Relaxed structures: Mg2TiTaN4

In Mg2TiTaN4, every Ti atom was replaced by V, Zr or Hf. Each began in the structure of Mg2TiTaN4, and the atoms and the lattice relaxed within its symmetry.

Mg2TiTaN4 (P2/m), relaxed in PBEsol:
{"group": "P2/m", "cell": {"a": 5.231, "b": 3.025, "c": 5.348, "beta": 108.98}, "sites": [["Mg", "1a", 0, 0, 0], ["Mg", "1e", 0.5, 0.5, 0], ["N", "2m", 0.2445, 0, 0.7342], ["N", "2n", 0.2533, 0.5, 0.2617], ["Ta", "1g", 0.5, 0, 0.5], ["Ti", "1f", 0, 0.5, 0.5]]}

Mg2HfTaN4 (P2/m), relaxed in PBEsol:
{"group": "P2/m", "cell": {"a": 5.379, "b": 3.097, "c": 5.418, "beta": 109.2}, "sites": [["Hf", "1f", 0, 0.5, 0.5], ["Mg", "1a", 0, 0, 0], ["Mg", "1e", 0.5, 0.5, 0], ["N", "2m", 0.254, 0, 0.7403], ["N", "2n", 0.2582, 0.5, 0.2593], ["Ta", "1g", 0.5, 0, 0.5]]}

Mg2VTaN4 (P2/m), held on the lattice of Mg2TiTaN4, spin-polarized, relaxed in r2SCAN:
{"group": "P2/m", "cell": {"a": 5.253, "b": 3.037, "c": 5.358, "beta": 109.01}, "sites": [["Mg", "1a", 0, 0, 0], ["Mg", "1e", 0.5, 0.5, 0], ["N", "2m", 0.2446, 0, 0.7323], ["N", "2n", 0.2607, 0.5, 0.2635], ["Ta", "1g", 0.5, 0, 0.5], ["V", "1f", 0, 0.5, 0.5]]}

Mg2VTaN4 (P2/m), held on the lattice of Mg2TiTaN4, spin-polarized, relaxed in PBEsol:
{"group": "P2/m", "cell": {"a": 5.231, "b": 3.025, "c": 5.348, "beta": 108.98}, "sites": [["Mg", "1a", 0, 0, 0], ["Mg", "1e", 0.5, 0.5, 0], ["N", "2m", 0.2411, 0, 0.7318], ["N", "2n", 0.2552, 0.5, 0.2629], ["Ta", "1g", 0.5, 0, 0.5], ["V", "1f", 0, 0.5, 0.5]]}
